Relaxed structures: Cu6SeS5

In Cu6SeS5 at 1.5 GPa, every S atom was replaced by O or Te. Each began in the structure of Cu6SeS5, and the atoms and the lattice relaxed at 1.5 GPa within its symmetry.

Cu6SeO5 (P3m1), at 1.5 GPa, relaxed in PBE (VASP) (doubtful):
{"group": "P3m1", "cell": {"a": 3.27, "c": 16.939}, "sites": [["Cu", "1b", "1/3", "2/3", 0.0897], ["Cu", "1b", "1/3", "2/3", 0.3748], ["Cu", "1b", "1/3", "2/3", 0.7677], ["Cu", "1c", "2/3", "1/3", 0.2422], ["Cu", "1c", "2/3", "1/3", 0.6324], ["Cu", "1c", "2/3", "1/3", 0.9139], ["O", "1a", 0, 0, 0.0953], ["O", "1a", 0, 0, 0.4316], ["O", "1a", 0, 0, 0.9055], ["O", "1b", "1/3", "2/3", 0.2596], ["O", "1c", "2/3", "1/3", 0.7444], ["Se", "1a", 0, 0, 0.5427]]}

Cu6SeTe5 (P3m1), at 1.5 GPa, relaxed in PBE (VASP):
{"group": "P3m1", "cell": {"a": 4.161, "c": 18.747}, "sites": [["Cu", "1b", "1/3", "2/3", 0.1268], ["Cu", "1b", "1/3", "2/3", 0.4017], ["Cu", "1b", "1/3", "2/3", 0.7055], ["Cu", "1c", "2/3", "1/3", 0.2117], ["Cu", "1c", "2/3", "1/3", 0.6141], ["Cu", "1c", "2/3", "1/3", 0.8914], ["Se", "1a", 0, 0, 0.5802], ["Te", "1a", 0, 0, 0.0812], ["Te", "1a", 0, 0, 0.439], ["Te", "1a", 0, 0, 0.9297], ["Te", "1b", "1/3", "2/3", 0.2645], ["Te", "1c", "2/3", "1/3", 0.7543]]}
